Relaxed structures: KMgSb

Films of KMgSb with (100) faces were cut to different thicknesses. Each has the bulk's composition, and bare surfaces. The in-plane lattice was held at the bulk's, and all atoms relaxed.

The (100) surface of KMgSb (P4/nmm), 4.8 Å film, relaxed in PBE (VASP):
6
Lattice="8.3422 0 0 0 4.8416 0 0 0 15.4208" pbc="T T F"
K 5.203 2.421 6.207
Mg 0.45 0 6.839
Sb 1.864 2.421 6.915
Sb 6.479 0 8.506
Mg 7.893 2.421 8.582
K 3.14 0 9.214

The (100) surface of KMgSb (P4/nmm), 9.7 Å film, relaxed in PBE (VASP):
12
Lattice="8.3422 0 0 0 4.8416 0 0 0 20.2624" pbc="T T F"
K 5.423 2.421 6.431
Sb 1.818 2.421 6.569
Mg 0.453 0 6.741
Sb 6.711 0 8.771
Mg 0.093 2.421 8.909
K 3.029 0 9.077
K 5.314 2.421 11.186
Mg 8.249 0 11.353
Sb 1.632 2.421 11.491
Mg 7.889 2.421 13.521
Sb 6.524 0 13.693
K 2.919 0 13.832

The (100) surface of KMgSb (P4/nmm), 14.5 Å film, relaxed in PBE (VASP):
18
Lattice="8.3422 0 0 0 4.8416 0 0 0 25.1039" pbc="T T F"
K 5.444 2.421 6.442
Sb 1.809 2.421 6.523
Mg 0.458 0 6.742
Sb 6.733 0 8.81
Mg 0.131 2.421 8.894
K 3.083 0 9.041
Mg 0.027 0 11.319
K 5.469 2.421 11.285
Sb 1.692 2.421 11.414
Sb 6.65 0 13.69
K 2.873 0 13.819
Mg 8.315 2.421 13.785
K 5.26 2.421 16.063
Mg 8.211 0 16.21
Sb 1.609 2.421 16.294
Mg 7.884 2.421 18.362
Sb 6.534 0 18.581
K 2.898 0 18.662

The (100) surface of KMgSb (P4/nmm), 19.4 Å film, relaxed in PBE (VASP):
24
Lattice="8.3422 0 0 0 4.8416 0 0 0 29.9455" pbc="T T F"
K 5.451 2.421 6.442
Sb 1.804 2.421 6.508
Mg 0.457 0 6.739
Sb 6.741 0 8.821
Mg 0.14 2.421 8.889
K 3.091 0 9.027
Mg 0.049 0 11.325
K 5.49 2.421 11.299
Sb 1.71 2.421 11.395
Sb 6.677 0 13.721
K 2.94 0 13.795
Mg 0.014 2.421 13.774
Mg 8.329 0 16.171
Sb 1.665 2.421 16.225
K 5.402 2.421 16.151
K 2.852 0 18.647
Sb 6.632 0 18.551
Mg 8.293 2.421 18.62
K 5.251 2.421 20.919
Mg 8.202 0 21.057
Sb 1.601 2.421 21.125
Mg 7.885 2.421 23.207
Sb 6.539 0 23.438
K 2.892 0 23.504
